Crystal record: LuSn3As4 (Pm-3m)

This crystal was derived from ZrAs (Fm-3m) by replacing 75% of the Zr by Sn in an ordered pattern, then replacing Zr by Lu.

We optimised the atoms and lattice with plane-wave PBE in VASP, keeping the symmetry. For comparison we relaxed it with the machine-learned potential PET-OMat-S.

Computing times, on virtual CPUs of a shared server
Method | k-points | One run
PBE (VASP) | 7×7×7 | 1.7 min on 1 CPU
r2SCAN (VASP) | 7×7×7 | 3.7 min on 1 CPU
PET-OMat-S | n/a | under 1 s on 1 CPU
One run is the wall time to compute the 8-atom cell from scratch, at fixed geometry with those k-points, plus any analysis of its bands, orbitals and charges, which differs between methods.

The density of states is a broadened average over interpolated bands, and can be 20% or more from the value at the Fermi level itself.

{"space_group": "Pm-3m (No. 221)", "abc_angstrom": [5.8, 5.8, 5.8], "angles": [90, 90, 90], "sites": [["As", "3d", 0, 0, 0.5], ["As", "1b", 0.5, 0.5, 0.5], ["Sn", "3c", 0, 0.5, 0.5], ["Lu", "1a", 0, 0, 0]]}

At 0 K, PET-OMat-S finds no imaginary vibration in a supercell of 64 atoms.

Method | Formation energy (eV/atom) | Volume per atom (Å³) | Bulk modulus (GPa) | Density of states at E_F (states/eV per atom)
PBE | −0.350 | 24.39 | n/a | 0.30
PET-OMat-S | −0.351 | 24.50 | 71 | n/a

It has no band gap in PBE, and the states at the Fermi level are mainly As p and Sn s.